Ta3NbV2N6 (P-6)

Ta3NbV2N6 was derived from TaNbN2 (P-6; itself made from TaN by substitution) by replacing 66.7% of the Nb by V in an ordered pattern.

How was it computed?
The geometry is from PBE (Quantum ESPRESSO, 50 Ry cutoff) under symmetry constraints. Values from the machine-learned potential PET-OMat-S follow a separate relaxation.

Computing times, on virtual CPUs of a shared server
Method | k-points | One run
PBE (Quantum ESPRESSO) | 7×7×6 | 2.1 min on 6 CPUs
PET-OMat-S | n/a | under 1 s on 1 CPU
One run is the wall time to compute the 12-atom cell from scratch, at fixed geometry with those k-points, plus any analysis of its bands, orbitals and charges, which differs between methods.

The density of states is a broadened average over interpolated bands, and can be 20% or more from the value at the Fermi level itself. The orbitals' densities at the program's own Fermi level add up to more than the PBE density of states. Two such values in three are over 10% too low, and some by half.

Where are the atoms?
data_Ta3NbV2N6
_symmetry_space_group_name_H-M 'P-6'
_symmetry_Int_Tables_number 174
_cell_length_a 5.146
_cell_length_b 5.146
_cell_length_c 5.673
_cell_angle_alpha 90
_cell_angle_beta 90
_cell_angle_gamma 120
loop_
_atom_site_label
_atom_site_fract_x
_atom_site_fract_y
_atom_site_fract_z
N1 0.3944 0.0009 0.2506
Nb1 0.3333 0.6667 0
V1 0.6667 0.3333 0
V2 0.3333 0.6667 0.5
Ta1 0 0 0.2505
Ta2 0.6667 0.3333 0.5

What is known of its stability?
At 0 K, PET-OMat-S finds no imaginary vibration in a supercell of 48 atoms.

What does the calculation predict?
Formation energy (eV/atom): PBE gives −1.089, PET-OMat-S gives −1.054
Volume per atom (Å³): PBE gives 10.84, PET-OMat-S gives 10.91
Bulk modulus (GPa): PET-OMat-S gives 294
Density of states within 0.4 eV of E_F (states/eV per atom): PBE gives 0.23

It has no band gap in PBE.